Relaxed structures: SrMg5In2

In SrMg5In2, one In atom in 6 was replaced by Al, Ge or Sn. All runs used one cell of 24 atoms, in which the atoms and the lattice relaxed.

SrMg5In2 (Immm), relaxed in PBEsol (our DFT code):
{"group": "Immm", "cell": {"a": 4.519, "b": 8.505, "c": 10.875}, "sites": [["In", "4j", 0, 0.5, 0.264], ["Mg", "2d", 0, 0.5, 0], ["Mg", "8l", 0, 0.1815, 0.3505], ["Sr", "2a", 0, 0, 0]]}

SrMg5In2 (Immm), relaxed in BEEF-vdW (VASP):
{"group": "Immm", "cell": {"a": 4.512, "b": 8.645, "c": 11.19}, "sites": [["In", "4j", 0, 0.5, 0.2627], ["Mg", "2d", 0, 0.5, 0], ["Mg", "8l", 0, 0.1831, 0.3556], ["Sr", "2a", 0, 0, 0]]}

Al substituting for In in SrMg5In2 (Immm), 1 in 6, relaxed in r2SCAN (our DFT code):
{"group": "Imm2", "cell": {"a": 8.495, "b": 13.71, "c": 10.893}, "sites": [["Al", "2a", 0, 0, 0.7595], ["In", "2a", 0, 0, 0.2378], ["In", "4d", 0, 0.3328, 0.7626], ["In", "4d", 0, 0.3335, 0.2365], ["Mg", "2a", 0, 0, 0.5024], ["Mg", "4c", 0.1802, 0.5, 0.6507], ["Mg", "4c", 0.1845, 0.5, 0.3475], ["Mg", "4d", 0, 0.3333, 0.4999], ["Mg", "8e", 0.1783, 0.1636, 0.6535], ["Mg", "8e", 0.1802, 0.1666, 0.3492], ["Sr", "2b", 0, 0.5, 0.9993], ["Sr", "4d", 0, 0.165, 0.998]]}

Al substituting for In in SrMg5In2 (Immm), 1 in 6, relaxed in PBEsol (our DFT code):
{"group": "Imm2", "cell": {"a": 8.478, "b": 13.526, "c": 10.839}, "sites": [["Al", "2a", 0, 0, 0.7608], ["In", "2a", 0, 0, 0.2366], ["In", "4d", 0, 0.3331, 0.2353], ["In", "4d", 0, 0.3332, 0.7637], ["Mg", "2a", 0, 0, 0.5024], ["Mg", "4c", 0.1817, 0.5, 0.6489], ["Mg", "4c", 0.1857, 0.5, 0.3489], ["Mg", "4d", 0, 0.3334, 0.4998], ["Mg", "8e", 0.1795, 0.1639, 0.652], ["Mg", "8e", 0.1817, 0.1665, 0.351], ["Sr", "2b", 0, 0.5, 0.9996], ["Sr", "4d", 0, 0.1649, 0.9975]]}

Al substituting for In in SrMg5In2 (Immm), 1 in 6, relaxed in BEEF-vdW (VASP):
{"group": "Imm2", "cell": {"a": 8.611, "b": 13.495, "c": 11.122}, "sites": [["Al", "2a", 0, 0, 0.7584], ["In", "2a", 0, 0, 0.2374], ["In", "4d", 0, 0.3323, 0.236], ["In", "4d", 0, 0.3341, 0.7623], ["Mg", "2a", 0, 0, 0.5031], ["Mg", "4c", 0.1834, 0.5, 0.6433], ["Mg", "4c", 0.1896, 0.5, 0.352], ["Mg", "4d", 0, 0.3335, 0.4996], ["Mg", "8e", 0.1798, 0.1629, 0.6492], ["Mg", "8e", 0.1836, 0.1661, 0.3569], ["Sr", "2b", 0, 0.5, 0.0001], ["Sr", "4d", 0, 0.164, 0.9951]]}

Ge substituting for In in SrMg5In2 (Immm), 1 in 6, relaxed in r2SCAN (our DFT code):
{"group": "Imm2", "cell": {"a": 8.472, "b": 13.552, "c": 10.906}, "sites": [["Ge", "2a", 0, 0, 0.7571], ["In", "2a", 0, 0, 0.2371], ["In", "4d", 0, 0.3326, 0.7616], ["In", "4d", 0, 0.3339, 0.2367], ["Mg", "2a", 0, 0, 0.5042], ["Mg", "4c", 0.1805, 0.5, 0.6487], ["Mg", "4c", 0.1892, 0.5, 0.3488], ["Mg", "4d", 0, 0.3338, 0.5001], ["Mg", "8e", 0.1778, 0.1626, 0.6539], ["Mg", "8e", 0.1815, 0.1662, 0.352], ["Sr", "2b", 0, 0.5, 0.9974], ["Sr", "4d", 0, 0.1628, 0.9944]]}

Ge substituting for In in SrMg5In2 (Immm), 1 in 6, relaxed in PBEsol (our DFT code):
{"group": "Imm2", "cell": {"a": 8.457, "b": 13.431, "c": 10.819}, "sites": [["Ge", "2a", 0, 0, 0.7586], ["In", "2a", 0, 0, 0.2359], ["In", "4d", 0, 0.3328, 0.7629], ["In", "4d", 0, 0.3334, 0.2352], ["Mg", "2a", 0, 0, 0.5042], ["Mg", "4c", 0.1814, 0.5, 0.6479], ["Mg", "4c", 0.19, 0.5, 0.3493], ["Mg", "4d", 0, 0.3337, 0.4999], ["Mg", "8e", 0.1786, 0.1628, 0.6532], ["Mg", "8e", 0.1825, 0.1661, 0.3531], ["Sr", "2b", 0, 0.5, 0.9977], ["Sr", "4d", 0, 0.1626, 0.9939]]}

Ge substituting for In in SrMg5In2 (Immm), 1 in 6, relaxed in BEEF-vdW (VASP):
{"group": "Imm2", "cell": {"a": 8.558, "b": 13.637, "c": 11.003}, "sites": [["Ge", "2a", 0, 0, 0.758], ["In", "2a", 0, 0, 0.2361], ["In", "4d", 0, 0.3327, 0.2352], ["In", "4d", 0, 0.3331, 0.7626], ["Mg", "2a", 0, 0, 0.5046], ["Mg", "4c", 0.1809, 0.5, 0.6445], ["Mg", "4c", 0.1901, 0.5, 0.3506], ["Mg", "4d", 0, 0.3336, 0.4997], ["Mg", "8e", 0.1777, 0.1623, 0.6514], ["Mg", "8e", 0.1821, 0.1659, 0.3567], ["Sr", "2b", 0, 0.5, 0.9979], ["Sr", "4d", 0, 0.1625, 0.9931]]}

Sn substituting for In in SrMg5In2 (Immm), 1 in 6, relaxed in r2SCAN (our DFT code):
{"group": "Imm2", "cell": {"a": 8.526, "b": 13.656, "c": 10.968}, "sites": [["In", "2a", 0, 0, 0.236], ["In", "4d", 0, 0.3335, 0.7623], ["In", "4d", 0, 0.3338, 0.2382], ["Mg", "2a", 0, 0, 0.4986], ["Mg", "4c", 0.1801, 0.5, 0.65], ["Mg", "4c", 0.1805, 0.5, 0.3523], ["Mg", "4d", 0, 0.3336, 0.5006], ["Mg", "8e", 0.1811, 0.1667, 0.3504], ["Mg", "8e", 0.1811, 0.1676, 0.6499], ["Sn", "2a", 0, 0, 0.7607], ["Sr", "2b", 0, 0.5, 0.9986], ["Sr", "4d", 0, 0.1666, 0.9993]]}

Sn substituting for In in SrMg5In2 (Immm), 1 in 6, relaxed in PBEsol (our DFT code):
{"group": "Imm2", "cell": {"a": 8.508, "b": 13.531, "c": 10.881}, "sites": [["In", "2a", 0, 0, 0.2347], ["In", "4d", 0, 0.3333, 0.7635], ["In", "4d", 0, 0.3337, 0.2369], ["Mg", "2a", 0, 0, 0.4986], ["Mg", "4c", 0.1809, 0.5, 0.6493], ["Mg", "4c", 0.1813, 0.5, 0.3531], ["Mg", "4d", 0, 0.3335, 0.5005], ["Mg", "8e", 0.1819, "1/6", 0.3512], ["Mg", "8e", 0.1821, 0.1675, 0.649], ["Sn", "2a", 0, 0, 0.7622], ["Sr", "2b", 0, 0.5, 0.9987], ["Sr", "4d", 0, 0.1666, 0.9992]]}

Sn substituting for In in SrMg5In2 (Immm), 1 in 6, relaxed in BEEF-vdW (VASP):
{"group": "Imm2", "cell": {"a": 8.609, "b": 13.746, "c": 11.073}, "sites": [["In", "2a", 0, 0, 0.2348], ["In", "4d", 0, 0.3336, 0.237], ["In", "4d", 0, 0.3336, 0.7634], ["Mg", "2a", 0, 0, 0.4988], ["Mg", "4c", 0.1804, 0.5, 0.6461], ["Mg", "4c", 0.1812, 0.5, 0.3557], ["Mg", "4d", 0, 0.3333, 0.5005], ["Mg", "8e", 0.1812, 0.1673, 0.6466], ["Mg", "8e", 0.1814, 0.1666, 0.3542], ["Sn", "2a", 0, 0, 0.7614], ["Sr", "2b", 0, 0.5, 0.9988], ["Sr", "4d", 0, 0.1667, 0.9989]]}
